Relaxed structures: MgMnCo2

Biaxial strain was applied to MgMnCo2 in the (001) plane. Positive strain is tensile. The atoms and the rest of the lattice relaxed, so that the only stress is the imposed one.

MgMnCo2 (P4/mmm), spin-polarized, relaxed in PBEsol (our DFT code):
{"group": "P4/mmm", "cell": {"a": 2.82, "c": 6.039}, "sites": [["Co", "2h", 0.5, 0.5, 0.287], ["Mg", "1a", 0, 0, 0], ["Mn", "1b", 0, 0, 0.5]]}

MgMnCo2 (P4/mmm), spin-polarized, relaxed in TM (VASP):
{"group": "P4/mmm", "cell": {"a": 2.844, "c": 6.008}, "sites": [["Co", "2h", 0.5, 0.5, 0.2846], ["Mg", "1a", 0, 0, 0], ["Mn", "1b", 0, 0, 0.5]]}

MgMnCo2 (P4/mmm), spin-polarized, relaxed in r2SCAN+rVV10 (our DFT code):
{"group": "P4/mmm", "cell": {"a": 2.854, "c": 6.072}, "sites": [["Co", "2h", 0.5, 0.5, 0.2847], ["Mg", "1a", 0, 0, 0], ["Mn", "1b", 0, 0, 0.5]]}

MgMnCo2 (P4/mmm), spin-polarized, relaxed in HSE06 (our DFT code) (doubtful):
{"group": "P4/mmm", "cell": {"a": 3.163, "c": 6.155}, "sites": [["Co", "2h", 0.5, 0.5, 0.2622], ["Mg", "1a", 0, 0, 0], ["Mn", "1b", 0, 0, 0.5]]}

MgMnCo2 (P4/mmm), spin-polarized, relaxed in HSE03 (our DFT code) (doubtful):
{"group": "P4/mmm", "cell": {"a": 3.163, "c": 6.155}, "sites": [["Co", "2h", 0.5, 0.5, 0.2624], ["Mg", "1a", 0, 0, 0], ["Mn", "1b", 0, 0, 0.5]]}

MgMnCo2 (P4/mmm), -0.75% biaxial strain in the (001) plane, spin-polarized, relaxed in r2SCAN (our DFT code):
{"group": "P4/mmm", "cell": {"a": 2.842, "c": 6.142}, "sites": [["Co", "2h", 0.5, 0.5, 0.2852], ["Mg", "1a", 0, 0, 0], ["Mn", "1b", 0, 0, 0.5]]}

MgMnCo2 (P4/mmm), -0.75% biaxial strain in the (001) plane, spin-polarized, relaxed in PBEsol (our DFT code):
{"group": "P4/mmm", "cell": {"a": 2.798, "c": 6.093}, "sites": [["Co", "2h", 0.5, 0.5, 0.287], ["Mg", "1a", 0, 0, 0], ["Mn", "1b", 0, 0, 0.5]]}

MgMnCo2 (P4/mmm), -0.75% biaxial strain in the (001) plane, spin-polarized, relaxed in TM (VASP):
{"group": "P4/mmm", "cell": {"a": 2.823, "c": 6.052}, "sites": [["Co", "2h", 0.5, 0.5, 0.2845], ["Mg", "1a", 0, 0, 0], ["Mn", "1b", 0, 0, 0.5]]}

MgMnCo2 (P4/mmm), -0.75% biaxial strain in the (001) plane, spin-polarized, relaxed in r2SCAN+rVV10 (our DFT code):
{"group": "P4/mmm", "cell": {"a": 2.832, "c": 6.116}, "sites": [["Co", "2h", 0.5, 0.5, 0.2848], ["Mg", "1a", 0, 0, 0], ["Mn", "1b", 0, 0, 0.5]]}

MgMnCo2 (P4/mmm), -0.75% biaxial strain in the (001) plane, spin-polarized, relaxed in HSE06 (our DFT code) (doubtful):
{"group": "P4/mmm", "cell": {"a": 3.139, "c": 6.199}, "sites": [["Co", "2h", 0.5, 0.5, 0.2624], ["Mg", "1a", 0, 0, 0], ["Mn", "1b", 0, 0, 0.5]]}

MgMnCo2 (P4/mmm), -0.75% biaxial strain in the (001) plane, spin-polarized, relaxed in HSE03 (our DFT code) (doubtful):
{"group": "P4/mmm", "cell": {"a": 3.138, "c": 6.201}, "sites": [["Co", "2h", 0.5, 0.5, 0.2625], ["Mg", "1a", 0, 0, 0], ["Mn", "1b", 0, 0, 0.5]]}

MgMnCo2 (P4/mmm), -1.5% biaxial strain in the (001) plane, spin-polarized, relaxed in r2SCAN (our DFT code):
{"group": "P4/mmm", "cell": {"a": 2.82, "c": 6.19}, "sites": [["Co", "2h", 0.5, 0.5, 0.2852], ["Mg", "1a", 0, 0, 0], ["Mn", "1b", 0, 0, 0.5]]}

MgMnCo2 (P4/mmm), -1.5% biaxial strain in the (001) plane, spin-polarized, relaxed in PBEsol (our DFT code):
{"group": "P4/mmm", "cell": {"a": 2.777, "c": 6.148}, "sites": [["Co", "2h", 0.5, 0.5, 0.2869], ["Mg", "1a", 0, 0, 0], ["Mn", "1b", 0, 0, 0.5]]}

MgMnCo2 (P4/mmm), -1.5% biaxial strain in the (001) plane, spin-polarized, relaxed in TM (VASP):
{"group": "P4/mmm", "cell": {"a": 2.801, "c": 6.111}, "sites": [["Co", "2h", 0.5, 0.5, 0.2846], ["Mg", "1a", 0, 0, 0], ["Mn", "1b", 0, 0, 0.5]]}

MgMnCo2 (P4/mmm), -1.5% biaxial strain in the (001) plane, spin-polarized, relaxed in r2SCAN+rVV10 (our DFT code):
{"group": "P4/mmm", "cell": {"a": 2.811, "c": 6.164}, "sites": [["Co", "2h", 0.5, 0.5, 0.2848], ["Mg", "1a", 0, 0, 0], ["Mn", "1b", 0, 0, 0.5]]}

MgMnCo2 (P4/mmm), -1.5% biaxial strain in the (001) plane, spin-polarized, relaxed in HSE06 (our DFT code) (doubtful):
{"group": "P4/mmm", "cell": {"a": 3.115, "c": 6.241}, "sites": [["Co", "2h", 0.5, 0.5, 0.2625], ["Mg", "1a", 0, 0, 0], ["Mn", "1b", 0, 0, 0.5]]}

MgMnCo2 (P4/mmm), -1.5% biaxial strain in the (001) plane, spin-polarized, relaxed in HSE03 (our DFT code) (doubtful):
{"group": "P4/mmm", "cell": {"a": 3.115, "c": 6.249}, "sites": [["Co", "2h", 0.5, 0.5, 0.2627], ["Mg", "1a", 0, 0, 0], ["Mn", "1b", 0, 0, 0.5]]}

MgMnCo2 (P4/mmm), -2.25% biaxial strain in the (001) plane, spin-polarized, relaxed in r2SCAN (our DFT code):
{"group": "P4/mmm", "cell": {"a": 2.799, "c": 6.242}, "sites": [["Co", "2h", 0.5, 0.5, 0.2851], ["Mg", "1a", 0, 0, 0], ["Mn", "1b", 0, 0, 0.5]]}

MgMnCo2 (P4/mmm), -2.25% biaxial strain in the (001) plane, spin-polarized, relaxed in PBEsol (our DFT code):
{"group": "P4/mmm", "cell": {"a": 2.756, "c": 6.205}, "sites": [["Co", "2h", 0.5, 0.5, 0.2868], ["Mg", "1a", 0, 0, 0], ["Mn", "1b", 0, 0, 0.5]]}

MgMnCo2 (P4/mmm), -2.25% biaxial strain in the (001) plane, spin-polarized, relaxed in TM (VASP):
{"group": "P4/mmm", "cell": {"a": 2.78, "c": 6.16}, "sites": [["Co", "2h", 0.5, 0.5, 0.2844], ["Mg", "1a", 0, 0, 0], ["Mn", "1b", 0, 0, 0.5]]}

MgMnCo2 (P4/mmm), -2.25% biaxial strain in the (001) plane, spin-polarized, relaxed in r2SCAN+rVV10 (our DFT code):
{"group": "P4/mmm", "cell": {"a": 2.789, "c": 6.216}, "sites": [["Co", "2h", 0.5, 0.5, 0.2848], ["Mg", "1a", 0, 0, 0], ["Mn", "1b", 0, 0, 0.5]]}

MgMnCo2 (P4/mmm), -2.25% biaxial strain in the (001) plane, spin-polarized, relaxed in HSE06 (our DFT code) (doubtful):
{"group": "P4/mmm", "cell": {"a": 3.092, "c": 6.295}, "sites": [["Co", "2h", 0.5, 0.5, 0.2627], ["Mg", "1a", 0, 0, 0], ["Mn", "1b", 0, 0, 0.5]]}

MgMnCo2 (P4/mmm), -2.25% biaxial strain in the (001) plane, spin-polarized, relaxed in HSE03 (our DFT code) (doubtful):
{"group": "P4/mmm", "cell": {"a": 3.091, "c": 6.308}, "sites": [["Co", "2h", 0.5, 0.5, 0.263], ["Mg", "1a", 0, 0, 0], ["Mn", "1b", 0, 0, 0.5]]}

MgMnCo2 (P4/mmm), -2.25% biaxial strain in the (001) plane, other dimensions held, spin-polarized, relaxed in r2SCAN (our DFT code):
{"group": "P4/mmm", "cell": {"a": 2.799, "c": 6.098}, "sites": [["Co", "2h", 0.5, 0.5, 0.2833], ["Mg", "1a", 0, 0, 0], ["Mn", "1b", 0, 0, 0.5]]}

MgMnCo2 (P4/mmm), -2.25% biaxial strain in the (001) plane, other dimensions held, spin-polarized, relaxed in PBEsol (our DFT code):
{"group": "P4/mmm", "cell": {"a": 2.756, "c": 6.039}, "sites": [["Co", "2h", 0.5, 0.5, 0.284], ["Mg", "1a", 0, 0, 0], ["Mn", "1b", 0, 0, 0.5]]}

MgMnCo2 (P4/mmm), -2.25% biaxial strain in the (001) plane, other dimensions held, spin-polarized, relaxed in TM (VASP):
{"group": "P4/mmm", "cell": {"a": 2.78, "c": 6.007}, "sites": [["Co", "2h", 0.5, 0.5, 0.2819], ["Mg", "1a", 0, 0, 0], ["Mn", "1b", 0, 0, 0.5]]}

MgMnCo2 (P4/mmm), -2.25% biaxial strain in the (001) plane, other dimensions held, spin-polarized, relaxed in r2SCAN+rVV10 (our DFT code):
{"group": "P4/mmm", "cell": {"a": 2.789, "c": 6.071}, "sites": [["Co", "2h", 0.5, 0.5, 0.2828], ["Mg", "1a", 0, 0, 0], ["Mn", "1b", 0, 0, 0.5]]}

MgMnCo2 (P4/mmm), -2.25% biaxial strain in the (001) plane, other dimensions held, spin-polarized, relaxed in HSE06 (our DFT code) (doubtful):
{"group": "P4/mmm", "cell": {"a": 3.092, "c": 6.153}, "sites": [["Co", "2h", 0.5, 0.5, 0.2617], ["Mg", "1a", 0, 0, 0], ["Mn", "1b", 0, 0, 0.5]]}

MgMnCo2 (P4/mmm), -2.25% biaxial strain in the (001) plane, other dimensions held, spin-polarized, relaxed in HSE03 (our DFT code) (doubtful):
{"group": "P4/mmm", "cell": {"a": 3.091, "c": 6.158}, "sites": [["Co", "2h", 0.5, 0.5, 0.2619], ["Mg", "1a", 0, 0, 0], ["Mn", "1b", 0, 0, 0.5]]}
